Relaxed structures: InGa4As3Sb2

Films of InGa4As3Sb2 with (11-20) faces were cut to different thicknesses. Each has the bulk's composition, and bare surfaces. Indices refer to the conventional cell of the ordered crystal (R3m). The in-plane lattice was held at the bulk's, and all atoms relaxed.

The (11-20) surface of InGa4As3Sb2 (R3m), 4.2 Å film, relaxed in r2SCAN:
20
Lattice="17.3681 0 0 -1.0188 7.2144 0 0 0 15.0973" pbc="T T F"
Sb 14.385 2.996 6.108
Sb 0.144 6.021 6.124
As 7.474 4.594 6.179
As 11.351 0.149 6.422
As 4.209 1.652 6.411
Ga 16.675 3.756 7.197
Ga 9.574 5.193 7.239
Ga 2.439 6.698 7.248
Ga 13.522 0.804 7.296
In 6.568 2.404 7.285
Ga 2.948 3.091 7.849
Ga 13.012 4.411 7.801
In 6.059 6.012 7.813
Ga 17.184 0.149 7.9
Ga 10.084 1.586 7.858
As 10.842 3.756 8.675
As 3.699 5.26 8.686
As 7.984 0.987 8.918
Sb 0.653 2.414 8.973
Sb 13.875 6.603 8.99

The (11-20) surface of InGa4As3Sb2 (R3m), 4.2 Å film, relaxed in PBEsol:
20
Lattice="17.3097 -0.0014 0 -1.016 7.1938 0 0 0 15.0973" pbc="T T F"
Sb 14.342 2.987 6.106
Sb 0.152 5.992 6.117
As 7.444 4.581 6.17
As 11.313 0.147 6.401
As 4.198 1.643 6.387
Ga 16.617 3.745 7.217
Ga 9.538 5.18 7.249
Ga 13.472 0.808 7.306
In 6.541 2.399 7.289
Ga 2.431 6.68 7.261
Ga 10.046 1.583 7.848
Ga 2.939 3.083 7.836
Ga 12.964 4.405 7.791
In 6.033 5.996 7.808
Ga 17.125 0.148 7.88
As 10.805 3.744 8.697
As 3.69 5.24 8.71
As 7.952 0.984 8.927
Sb 0.66 2.395 8.98
Sb 13.834 6.584 8.992

The (11-20) surface of InGa4As3Sb2 (R3m), 6.3 Å film, relaxed in r2SCAN:
30
Lattice="17.3681 0 0 -1.0188 7.2144 0 0 0 17.1943" pbc="T T F"
Sb 14.128 3.279 6.154
As 7.317 4.785 6.196
Sb 0.055 6.173 6.152
As 11.161 0.321 6.404
As 4.052 1.772 6.386
In 6.575 2.36 6.819
Ga 16.644 3.753 6.819
Ga 13.479 0.842 6.874
Ga 9.57 5.22 6.973
Ga 2.522 6.665 6.968
As 7.948 0.99 8.597
Ga 10.406 1.278 8.597
Sb 0.653 2.371 8.597
Ga 3.325 2.704 8.597
As 10.792 3.795 8.597
Ga 13.278 4.073 8.597
As 3.732 5.234 8.597
In 6.395 5.616 8.597
Sb 13.894 6.664 8.597
Ga -0.798 6.952 8.597
Ga 9.57 5.22 10.221
Ga 2.522 6.665 10.226
Ga 13.479 0.842 10.32
In 6.575 2.36 10.375
Ga 16.644 3.753 10.375
As 11.161 0.321 10.79
As 4.052 1.772 10.808
Sb 14.128 3.279 11.04
As 7.317 4.785 10.999
Sb 0.055 6.173 11.042

The (11-20) surface of InGa4As3Sb2 (R3m), 6.3 Å film, relaxed in PBEsol:
30
Lattice="17.3097 -0.0014 0 -1.016 7.1938 0 0 0 17.1943" pbc="T T F"
Sb 14.075 3.28 6.158
As 7.28 4.783 6.192
Sb 0.056 6.161 6.153
As 11.116 0.327 6.398
As 4.026 1.769 6.378
In 6.542 2.365 6.841
Ga 16.584 3.747 6.842
Ga 13.435 0.847 6.897
Ga 9.531 5.208 6.991
Ga 2.514 6.645 6.988
As 7.925 0.986 8.597
Ga 10.388 1.261 8.597
Sb 0.657 2.35 8.597
Ga 3.327 2.675 8.597
As 10.757 3.775 8.597
Ga 13.242 4.042 8.597
As 3.728 5.202 8.597
In 6.385 5.591 8.597
Sb 13.861 6.633 8.597
Ga -0.774 6.906 8.597
Ga 9.531 5.208 10.203
Ga 2.514 6.645 10.207
Ga 13.435 0.847 10.298
In 6.542 2.365 10.354
Ga 16.584 3.747 10.352
As 11.116 0.327 10.797
As 4.026 1.769 10.816
Sb 14.075 3.28 11.036
As 7.28 4.783 11.002
Sb 0.056 6.161 11.042

The (11-20) surface of InGa4As3Sb2 (R3m), 8.4 Å film, relaxed in r2SCAN:
40
Lattice="17.3681 0 0 -1.0188 7.2144 0 0 0 19.2914" pbc="T T F"
Sb 14.152 3.265 6.06
As 7.35 4.753 6.136
Sb 0.044 6.193 6.079
As 4.067 1.782 6.442
As 11.124 0.327 6.45
Ga 16.616 3.817 6.874
Ga 13.423 0.905 6.951
In 6.563 2.405 6.971
Ga 9.535 5.236 7.081
Ga 2.439 6.709 7.084
Ga 13.233 4.153 8.41
In 6.297 5.692 8.388
Ga -0.936 7.065 8.409
Ga 3.257 2.798 8.542
Ga 10.35 1.344 8.569
Sb 0.61 2.434 8.643
Sb 13.804 6.721 8.646
As 7.91 1.019 8.703
As 10.784 3.834 8.65
As 3.67 5.298 8.653
As 11.293 0.227 10.641
As 4.18 1.691 10.638
Sb 14.314 3.114 10.645
As 7.4 4.626 10.588
Sb 0.1 6.041 10.648
Ga 9.84 4.951 10.722
Ga 2.747 6.405 10.749
Ga 13.742 0.546 10.881
In 6.807 2.085 10.904
Ga -0.427 3.458 10.883
Ga 10.045 1.629 12.21
Ga 2.948 3.102 12.208
Ga 12.913 4.512 12.34
In 6.054 6.012 12.321
Ga 17.126 0.21 12.417
As 10.614 3.935 12.841
As 3.557 5.389 12.849
As 7.86 1.145 13.155
Sb 0.553 2.586 13.213
Sb 13.642 6.872 13.232

The (11-20) surface of InGa4As3Sb2 (R3m), 8.4 Å film, relaxed in PBEsol:
40
Lattice="17.3097 -0.0014 0 -1.016 7.1938 0 0 0 19.2914" pbc="T T F"
Sb 14.11 3.257 6.058
As 7.317 4.742 6.134
Sb 0.043 6.177 6.076
As 11.076 0.33 6.446
As 4.048 1.779 6.441
Ga 16.558 3.813 6.903
Ga 13.373 0.911 6.978
In 6.534 2.408 7.003
Ga 9.494 5.223 7.106
Ga 2.422 6.693 7.109
Ga 13.198 4.135 8.402
In 6.276 5.673 8.385
Ga -0.929 7.038 8.4
Ga 3.251 2.781 8.548
Ga 10.324 1.335 8.573
As 7.886 1.013 8.718
Sb 0.611 2.422 8.66
As 10.754 3.817 8.66
As 3.66 5.272 8.662
Sb 13.761 6.699 8.661
As 11.262 0.22 10.632
As 4.168 1.675 10.629
Sb 14.269 3.102 10.63
As 7.378 4.61 10.574
Sb 0.103 6.019 10.631
Ga 9.816 4.932 10.718
Ga 2.743 6.378 10.744
Ga 13.706 0.539 10.889
In 6.784 2.076 10.907
Ga -0.421 3.441 10.891
Ga 10.002 1.626 12.186
Ga 2.93 3.097 12.182
Ga 12.865 4.508 12.313
In 6.026 6.005 12.288
Ga 17.066 0.216 12.388
As 10.569 3.927 12.845
As 3.54 5.376 12.851
As 7.825 1.145 13.158
Sb 0.551 2.58 13.215
Sb 13.602 6.854 13.233
